Relaxed structures: Ru5Co2

Films of Ru5Co2 with (11-20) faces were cut to different thicknesses. Each has the bulk's composition, and bare surfaces. Indices refer to the conventional cell of the ordered crystal (R-3m). On the cubic axes of the simpler crystal in which Co and Ru aren't told apart, (11-20) is of the type {110}. The in-plane lattice was held at the bulk's, and all atoms relaxed.

The (11-20) surface of Ru5Co2 (R-3m), 4.0 Å film, spin-polarized, relaxed in PBEsol:
21
Lattice="14.8452 -0.0003 0 -0.4676 4.5396 0 0 0 15.6348" pbc="T T F"
Ru 10.473 0.359 6.61
Ru 2.072 0.933 6.592
Ru -0.234 2.27 6.592
Ru 12.305 3.606 6.592
Ru 3.904 4.181 6.61
Co 8.244 1.644 6.724
Co 6.134 2.895 6.724
Ru 0 0 7.817
Co 6.365 0.625 7.817
Ru 12.545 1.309 7.817
Ru 4.082 1.858 7.817
Ru 10.295 2.681 7.817
Ru 1.833 3.231 7.817
Co 8.013 3.915 7.817
Co 8.244 1.644 8.91
Co 6.134 2.895 8.91
Ru 10.473 0.359 9.025
Ru 2.072 0.933 9.043
Ru -0.234 2.27 9.043
Ru 12.305 3.606 9.043
Ru 3.904 4.181 9.025

The (11-20) surface of Ru5Co2 (R-3m), 5.3 Å film, spin-polarized, relaxed in PBEsol:
28
Lattice="14.8452 -0.0003 0 -0.4676 4.5396 0 0 0 16.9522" pbc="T T F"
Ru 2.074 0.95 6.616
Ru -0.234 2.27 6.621
Ru 12.304 3.59 6.616
Ru 10.488 0.356 6.651
Ru 3.89 4.183 6.651
Co 8.236 1.641 6.819
Co 6.141 2.898 6.819
Ru 0 0 7.745
Ru 12.529 1.312 7.73
Ru 4.145 1.862 7.739
Ru 10.233 2.677 7.739
Ru 1.848 3.228 7.73
Co 6.372 0.625 7.793
Co 8.005 3.914 7.793
Ru 10.466 0.407 9.213
Ru 2.082 0.958 9.222
Co 8.239 1.644 9.159
Ru -0.234 2.27 9.207
Co 6.139 2.895 9.159
Ru 12.295 3.582 9.222
Ru 3.911 4.132 9.213
Co 6.375 0.628 10.133
Co 8.003 3.911 10.133
Ru 0 0 10.332
Ru 12.538 1.32 10.336
Ru 4.124 1.913 10.301
Ru 10.254 2.626 10.301
Ru 1.84 3.22 10.336

The (11-20) surface of Ru5Co2 (R-3m), 6.6 Å film, spin-polarized, relaxed in PBEsol:
35
Lattice="14.8452 -0.0003 0 -0.4676 4.5396 0 0 0 18.2695" pbc="T T F"
Ru 10.431 0.37 6.635
Ru 2.088 0.932 6.586
Ru -0.234 2.27 6.595
Ru 12.29 3.608 6.586
Ru 3.946 4.17 6.635
Co 8.216 1.643 6.827
Co 6.161 2.896 6.827
Ru 0 0 7.749
Ru 12.528 1.321 7.726
Ru 1.849 3.218 7.726
Ru 4.129 1.871 7.755
Ru 10.248 2.668 7.755
Co 6.376 0.63 7.878
Co 8.001 3.909 7.878
Ru 10.477 0.382 9.135
Ru 2.096 0.925 9.135
Co 8.233 1.637 9.135
Ru -0.234 2.27 9.135
Co 6.144 2.903 9.135
Ru 12.281 3.614 9.135
Ru 3.901 4.158 9.135
Co 6.376 0.63 10.391
Co 8.001 3.909 10.391
Ru 0 0 10.52
Ru 12.528 1.321 10.543
Ru 4.129 1.871 10.515
Ru 10.248 2.668 10.515
Ru 1.849 3.218 10.543
Co 8.216 1.643 11.443
Co 6.161 2.896 11.443
Ru 10.431 0.37 11.635
Ru 3.946 4.17 11.635
Ru 2.088 0.932 11.684
Ru -0.234 2.27 11.675
Ru 12.29 3.608 11.684
